Crystal record: CdZr2N (R-3m)

This crystal was derived from MgZr2N (C2/m) by replacing Mg by Cd.

We optimised the atoms and lattice with plane-wave r2SCAN in our DFT code, keeping the symmetry. For comparison we relaxed it with PBEsol (our DFT code).

Computing times, on virtual CPUs of a shared AMD EPYC server
Method | k-points | One run
r2SCAN (our DFT code) | 14×14×14 | 79 s on 1 CPU
PBEsol (our DFT code) | 14×14×14 | 37 s on 1 CPU
MS-PBEl (VASP) | 14×14×14 | not given
LAK (VASP) | 14×14×14 | not given
HSE06 (our DFT code) | 11×11×11 | 29 s on 8 CPUs
HISS (our DFT code) | 11×11×11 | 29 s on 8 CPUs
One run is the wall time to compute the 4-atom cell from scratch, at fixed geometry with those k-points, plus any analysis of its bands, orbitals and charges, which differs between methods.

The plasma energy is the unscreened one, from the bands' slopes on the Fermi surface, which was sampled on a fine grid of its own, and not on the k-mesh. It is not the plasmon's energy, which is shifted by transitions between bands. Among metals that have been measured, Drude fits to optical data mostly come within 10% of such values for simple and noble metals. They are up to about 40% lower for transition metals and their compounds, and lower still for strongly correlated ones. The mean over directions is a root mean square. The resistivity is only the part that phonons cause in a perfect, ordered crystal, by the Boltzmann equation with harmonic phonons and no thermal expansion. In tests, half of 74 compounds measured 1.1 to 2 times r2SCAN's value, or 1.2 to 2.1 times PBEsol's, in part from their defects. A quarter measured more, carbides often several times as much, and a few about a third less than was computed. The mean over directions is the inverse of the mean conductivity, and is near a polycrystal's value.

The crystal is trigonal (R-3m). Its primitive cell in POSCAR format:
CdZr2N
1.0
2.863 -1.653 0.0195
2.863 1.653 0.0195
-1.9591 0 7.3748
N Cd Zr
1 1 2
Direct
0.5 0.5 0.5
0 0 0
0.2214 0.2214 0.6643
0.7786 0.7786 0.3357

Property | r2SCAN | PBEsol
Formation energy (eV/atom) | −1.081 | −1.082
Volume per atom (Å³) | 17.48 | 17.02
Resistivity from phonons at 300 K (mean over directions), in μΩ cm | 28.3 | 28.7
Drude plasma energy (mean over directions), in eV | 3.99 | 3.94

It has no band gap in r2SCAN, and the states at the Fermi level are mainly Zr d. It has none in HSE06 or HISS either.

At 0 K, r2SCAN finds no imaginary vibration in a supercell of 500 atoms.